Relaxed structures: In4Al2P3As3

In In4Al2P3As3, one Al atom in 8 (site 1 of 2) was replaced by Si, Fe or Pb. All runs used one cell of 48 atoms, in which the atoms and the lattice relaxed.

In4Al2P3As3 (P3m1), relaxed in r2SCAN:
{"group": "P3m1", "cell": {"a": 4.146, "c": 20.323}, "sites": [["Al", "1a", 0, 0, 0.4962], ["Al", "1c", "2/3", "1/3", 0.3375], ["As", "1a", 0, 0, 0.3749], ["As", "1b", "1/3", "2/3", 0.5333], ["As", "1c", "2/3", "1/3", 0.2173], ["In", "1a", 0, 0, 0.0007], ["In", "1b", "1/3", "2/3", 0.1689], ["In", "1b", "1/3", "2/3", 0.6636], ["In", "1c", "2/3", "1/3", 0.8322], ["P", "1a", 0, 0, 0.8751], ["P", "1b", "1/3", "2/3", 0.0436], ["P", "1c", "2/3", "1/3", 0.7066]]}

In4Al2P3As3 (P3m1), relaxed in PBEsol:
{"group": "P3m1", "cell": {"a": 4.134, "c": 20.239}, "sites": [["Al", "1a", 0, 0, 0.5034], ["Al", "1b", "1/3", "2/3", 0.6625], ["As", "1a", 0, 0, 0.6251], ["As", "1b", "1/3", "2/3", 0.7832], ["As", "1c", "2/3", "1/3", 0.4662], ["In", "1a", 0, 0, 0.9994], ["In", "1b", "1/3", "2/3", 0.1676], ["In", "1c", "2/3", "1/3", 0.3359], ["In", "1c", "2/3", "1/3", 0.8316], ["P", "1a", 0, 0, 0.125], ["P", "1b", "1/3", "2/3", 0.2932], ["P", "1c", "2/3", "1/3", 0.9568]]}

In4Al2P3As3 (P3m1), relaxed in r2SCAN+rVV10:
{"group": "P3m1", "cell": {"a": 4.132, "c": 20.256}, "sites": [["Al", "1a", 0, 0, 0.4963], ["Al", "1b", "1/3", "2/3", 0.3375], ["As", "1a", 0, 0, 0.3749], ["As", "1b", "1/3", "2/3", 0.2172], ["As", "1c", "2/3", "1/3", 0.5334], ["In", "1a", 0, 0, 0.0007], ["In", "1b", "1/3", "2/3", 0.8322], ["In", "1c", "2/3", "1/3", 0.1688], ["In", "1c", "2/3", "1/3", 0.6637], ["P", "1a", 0, 0, 0.8751], ["P", "1b", "1/3", "2/3", 0.7066], ["P", "1c", "2/3", "1/3", 0.0435]]}

Si substituting for Al (site 1 of 2) in In4Al2P3As3 (P3m1), 1 in 8, spin-polarized, relaxed in r2SCAN:
{"group": "P3m1", "cell": {"a": 8.31, "c": 20.268}, "sites": [["Al", "1c", "2/3", "1/3", 0.6631], ["Al", "3d", 0.0011, 0.5006, 0.5047], ["Al", "3d", 0.1672, 0.3345, 0.6611], ["As", "1a", 0, 0, 0.6213], ["As", "1b", "1/3", "2/3", 0.4673], ["As", "1c", "2/3", "1/3", 0.7833], ["As", "3d", 0.1655, 0.3311, 0.7816], ["As", "3d", 0.332, 0.166, 0.4683], ["As", "3d", 0.5003, 0.0006, 0.6256], ["In", "1a", 0, 0, 0.9993], ["In", "1b", "1/3", "2/3", 0.3366], ["In", "1b", "1/3", "2/3", 0.829], ["In", "1c", "2/3", "1/3", 0.1684], ["In", "3d", 0.0006, 0.5003, 0.9989], ["In", "3d", 0.1667, 0.3334, 0.1677], ["In", "3d", 0.3319, 0.1659, 0.3367], ["In", "3d", 0.3331, 0.1666, 0.8311], ["P", "1a", 0, 0, 0.1253], ["P", "1b", "1/3", "2/3", 0.9552], ["P", "1c", "2/3", "1/3", 0.2952], ["P", "3d", 0.1668, 0.3335, 0.2939], ["P", "3d", 0.3332, 0.1666, 0.9566], ["P", "3d", 0.5001, 0.0002, 0.1252], ["Si", "1a", 0, 0, 0.5019]]}

Si substituting for Al (site 1 of 2) in In4Al2P3As3 (P3m1), 1 in 8, spin-polarized, relaxed in PBEsol:
{"group": "P3m1", "cell": {"a": 8.285, "c": 20.178}, "sites": [["Al", "1c", "2/3", "1/3", 0.6631], ["Al", "3d", 0.0013, 0.5007, 0.5044], ["Al", "3d", 0.1671, 0.3342, 0.6609], ["As", "1a", 0, 0, 0.6212], ["As", "1b", "1/3", "2/3", 0.4669], ["As", "1c", "2/3", "1/3", 0.7838], ["As", "3d", 0.1654, 0.3308, 0.782], ["As", "3d", 0.3308, 0.1654, 0.4679], ["As", "3d", 0.5004, 0.0007, 0.6257], ["In", "1a", 0, 0, 0.9995], ["In", "1b", "1/3", "2/3", 0.3362], ["In", "1b", "1/3", "2/3", 0.8292], ["In", "1c", "2/3", "1/3", 0.1684], ["In", "3d", 0.0007, 0.5004, 0.999], ["In", "3d", 0.1667, 0.3335, 0.1675], ["In", "3d", 0.3316, 0.1658, 0.3363], ["In", "3d", 0.3331, 0.1665, 0.8316], ["P", "1a", 0, 0, 0.1254], ["P", "1b", "1/3", "2/3", 0.9554], ["P", "1c", "2/3", "1/3", 0.2952], ["P", "3d", 0.1668, 0.3336, 0.2936], ["P", "3d", 0.3332, 0.1666, 0.9571], ["P", "3d", 0.5001, 0.0002, 0.1252], ["Si", "1a", 0, 0, 0.5017]]}

Si substituting for Al (site 1 of 2) in In4Al2P3As3 (P3m1), 1 in 8, spin-polarized, relaxed in r2SCAN+rVV10:
{"group": "P3m1", "cell": {"a": 8.282, "c": 20.197}, "sites": [["Al", "1c", "2/3", "1/3", 0.6631], ["Al", "3d", 0.0011, 0.5006, 0.5046], ["Al", "3d", 0.1671, 0.3343, 0.661], ["As", "1a", 0, 0, 0.6211], ["As", "1b", "1/3", "2/3", 0.4673], ["As", "1c", "2/3", "1/3", 0.7833], ["As", "3d", 0.1654, 0.3309, 0.7816], ["As", "3d", 0.3318, 0.1659, 0.4682], ["As", "3d", 0.5003, 0.0006, 0.6256], ["In", "1a", 0, 0, 0.9994], ["In", "1b", "1/3", "2/3", 0.3366], ["In", "1b", "1/3", "2/3", 0.8289], ["In", "1c", "2/3", "1/3", 0.1685], ["In", "3d", 0.0008, 0.5004, 0.999], ["In", "3d", 0.1667, 0.3335, 0.1677], ["In", "3d", 0.3318, 0.1659, 0.3367], ["In", "3d", 0.3331, 0.1666, 0.8313], ["P", "1a", 0, 0, 0.1254], ["P", "1b", "1/3", "2/3", 0.9551], ["P", "1c", "2/3", "1/3", 0.2952], ["P", "3d", 0.1668, 0.3335, 0.2939], ["P", "3d", 0.3332, 0.1666, 0.9567], ["P", "3d", 0.5001, 0.0002, 0.1252], ["Si", "1a", 0, 0, 0.5017]]}

Fe substituting for Al (site 1 of 2) in In4Al2P3As3 (P3m1), 1 in 8, spin-polarized, relaxed in r2SCAN:
{"group": "P3m1", "cell": {"a": 8.296, "c": 20.288}, "sites": [["Al", "1c", "2/3", "1/3", 0.6623], ["Al", "3d", 0.1666, 0.3332, 0.6618], ["Al", "3d", 0.5004, 0.0007, 0.5035], ["As", "1a", 0, 0, 0.6236], ["As", "1b", "1/3", "2/3", 0.467], ["As", "1c", "2/3", "1/3", 0.7827], ["As", "3d", 0.1664, 0.3328, 0.7823], ["As", "3d", 0.3317, 0.1658, 0.4676], ["As", "3d", 0.5001, 0.0002, 0.6249], ["Fe", "1a", 0, 0, 0.5024], ["In", "1a", 0, 0, 0.9993], ["In", "1b", "1/3", "2/3", 0.3367], ["In", "1b", "1/3", "2/3", 0.8305], ["In", "1c", "2/3", "1/3", 0.1679], ["In", "3d", 0.0001, 0.5, 0.9992], ["In", "3d", 0.1666, 0.3332, 0.168], ["In", "3d", 0.333, 0.1665, 0.337], ["In", "3d", 0.3333, 0.1667, 0.831], ["P", "1a", 0, 0, 0.1251], ["P", "1b", "1/3", "2/3", 0.9562], ["P", "1c", "2/3", "1/3", 0.2939], ["P", "3d", 0.0001, 0.5001, 0.1251], ["P", "3d", 0.1666, 0.3332, 0.2938], ["P", "3d", 0.3333, 0.1666, 0.9565]]}

Fe substituting for Al (site 1 of 2) in In4Al2P3As3 (P3m1), 1 in 8, spin-polarized, relaxed in PBEsol:
{"group": "P3m1", "cell": {"a": 8.261, "c": 20.206}, "sites": [["Al", "1c", "2/3", "1/3", 0.6619], ["Al", "3d", 0.166, 0.332, 0.6611], ["Al", "3d", 0.5008, 0.0016, 0.5026], ["As", "1a", 0, 0, 0.6213], ["As", "1b", "1/3", "2/3", 0.4666], ["As", "1c", "2/3", "1/3", 0.7829], ["As", "3d", 0.1664, 0.3327, 0.7823], ["As", "3d", 0.3261, 0.163, 0.4679], ["As", "3d", 0.5002, 0.0003, 0.6246], ["Fe", "1a", 0, 0, 0.5022], ["In", "1a", 0, 0, 0.9997], ["In", "1b", "1/3", "2/3", 0.3364], ["In", "1b", "1/3", "2/3", 0.831], ["In", "1c", "2/3", "1/3", 0.1683], ["In", "3d", 0.0001, 0.5, 0.9997], ["In", "3d", 0.1665, 0.3331, 0.1683], ["In", "3d", 0.333, 0.1665, 0.3373], ["In", "3d", 0.3333, 0.1666, 0.8315], ["P", "1a", 0, 0, 0.1253], ["P", "1b", "1/3", "2/3", 0.9565], ["P", "1c", "2/3", "1/3", 0.2942], ["P", "3d", 0.0001, 0.5, 0.1254], ["P", "3d", 0.1665, 0.333, 0.2938], ["P", "3d", 0.3333, 0.1666, 0.9569]]}

Fe substituting for Al (site 1 of 2) in In4Al2P3As3 (P3m1), 1 in 8, spin-polarized, relaxed in r2SCAN+rVV10:
{"group": "P3m1", "cell": {"a": 8.268, "c": 20.218}, "sites": [["Al", "1c", "2/3", "1/3", 0.6623], ["Al", "3d", 0.1666, 0.3332, 0.6616], ["Al", "3d", 0.5004, 0.0008, 0.5033], ["As", "1a", 0, 0, 0.6234], ["As", "1b", "1/3", "2/3", 0.467], ["As", "1c", "2/3", "1/3", 0.7828], ["As", "3d", 0.1664, 0.3327, 0.7823], ["As", "3d", 0.3314, 0.1657, 0.4676], ["As", "3d", 0.5001, 0.0003, 0.6249], ["Fe", "1a", 0, 0, 0.5022], ["In", "1a", 0, 0, 0.9994], ["In", "1b", "1/3", "2/3", 0.3367], ["In", "1b", "1/3", "2/3", 0.8305], ["In", "1c", "2/3", "1/3", 0.168], ["In", "3d", 0.0001, 0.5001, 0.9993], ["In", "3d", 0.1666, 0.3332, 0.1681], ["In", "3d", 0.333, 0.1665, 0.337], ["In", "3d", 0.3333, 0.1666, 0.8311], ["P", "1a", 0, 0, 0.1251], ["P", "1b", "1/3", "2/3", 0.9562], ["P", "1c", "2/3", "1/3", 0.294], ["P", "3d", 0.0001, 0.5001, 0.1252], ["P", "3d", 0.1666, 0.3332, 0.2938], ["P", "3d", 0.3333, 0.1666, 0.9565]]}

Pb substituting for Al (site 1 of 2) in In4Al2P3As3 (P3m1), 1 in 8, spin-polarized, relaxed in r2SCAN:
{"group": "P3m1", "cell": {"a": 8.349, "c": 20.407}, "sites": [["Al", "1c", "2/3", "1/3", 0.6633], ["Al", "3d", 0.0011, 0.5006, 0.5047], ["Al", "3d", 0.1684, 0.3367, 0.6655], ["As", "1a", 0, 0, 0.6371], ["As", "1b", "1/3", "2/3", 0.4668], ["As", "1c", "2/3", "1/3", 0.7834], ["As", "3d", 0.0002, 0.5001, 0.626], ["As", "3d", 0.1679, 0.3357, 0.7852], ["As", "3d", 0.3656, 0.1828, 0.462], ["In", "1a", 0, 0, 0.9992], ["In", "1b", "1/3", "2/3", 0.3361], ["In", "1b", "1/3", "2/3", 0.834], ["In", "1c", "2/3", "1/3", 0.1637], ["In", "3d", 0.1667, 0.3334, 0.1671], ["In", "3d", 0.3336, 0.1668, 0.8316], ["In", "3d", 0.3376, 0.1688, 0.3326], ["In", "3d", 0.5001, 0.0001, 0.999], ["P", "1a", 0, 0, 0.125], ["P", "1b", "1/3", "2/3", 0.9582], ["P", "1c", "2/3", "1/3", 0.288], ["P", "3d", 0.0014, 0.5007, 0.1243], ["P", "3d", 0.1669, 0.3338, 0.293], ["P", "3d", 0.3334, 0.1667, 0.9569], ["Pb", "1a", 0, 0, 0.5015]]}

Pb substituting for Al (site 1 of 2) in In4Al2P3As3 (P3m1), 1 in 8, spin-polarized, relaxed in PBEsol:
{"group": "P3m1", "cell": {"a": 8.323, "c": 20.328}, "sites": [["Al", "1c", "2/3", "1/3", 0.6635], ["Al", "3d", 0.0025, 0.5012, 0.5048], ["Al", "3d", 0.1686, 0.3372, 0.6655], ["As", "1a", 0, 0, 0.6368], ["As", "1b", "1/3", "2/3", 0.4661], ["As", "1c", "2/3", "1/3", 0.7839], ["As", "3d", 0.0001, 0.5, 0.6262], ["As", "3d", 0.1677, 0.3353, 0.7855], ["As", "3d", 0.3651, 0.1825, 0.4617], ["In", "1a", 0, 0, 0.9993], ["In", "1b", "1/3", "2/3", 0.3353], ["In", "1b", "1/3", "2/3", 0.8343], ["In", "1c", "2/3", "1/3", 0.1635], ["In", "3d", "1/6", 0.3333, 0.1668], ["In", "3d", 0.3336, 0.1668, 0.8322], ["In", "3d", 0.3371, 0.1686, 0.332], ["In", "3d", 0.5001, 0.0001, 0.9991], ["P", "1a", 0, 0, 0.125], ["P", "1b", "1/3", "2/3", 0.9585], ["P", "1c", "2/3", "1/3", 0.288], ["P", "3d", 0.0014, 0.5007, 0.1243], ["P", "3d", 0.1669, 0.3338, 0.2927], ["P", "3d", 0.3334, 0.1667, 0.9573], ["Pb", "1a", 0, 0, 0.5014]]}

Pb substituting for Al (site 1 of 2) in In4Al2P3As3 (P3m1), 1 in 8, spin-polarized, relaxed in r2SCAN+rVV10:
{"group": "P3m1", "cell": {"a": 8.32, "c": 20.331}, "sites": [["Al", "1c", "2/3", "1/3", 0.6632], ["Al", "3d", 0.0014, 0.5007, 0.5047], ["Al", "3d", 0.1683, 0.3366, 0.6654], ["As", "1a", 0, 0, 0.6369], ["As", "1b", "1/3", "2/3", 0.4667], ["As", "1c", "2/3", "1/3", 0.7834], ["As", "3d", 0.0002, 0.5001, 0.626], ["As", "3d", 0.1679, 0.3357, 0.7852], ["As", "3d", 0.366, 0.183, 0.4619], ["In", "1a", 0, 0, 0.9993], ["In", "1b", "1/3", "2/3", 0.3361], ["In", "1b", "1/3", "2/3", 0.8341], ["In", "1c", "2/3", "1/3", 0.1635], ["In", "3d", 0.1667, 0.3334, 0.1672], ["In", "3d", 0.3335, 0.1668, 0.8317], ["In", "3d", 0.3377, 0.1688, 0.3327], ["In", "3d", 0.5001, 0.0001, 0.9991], ["P", "1a", 0, 0, 0.125], ["P", "1b", "1/3", "2/3", 0.9582], ["P", "1c", "2/3", "1/3", 0.2879], ["P", "3d", 0.0015, 0.5008, 0.1243], ["P", "3d", 0.1669, 0.3338, 0.2931], ["P", "3d", 0.3334, 0.1667, 0.9569], ["Pb", "1a", 0, 0, 0.5011]]}
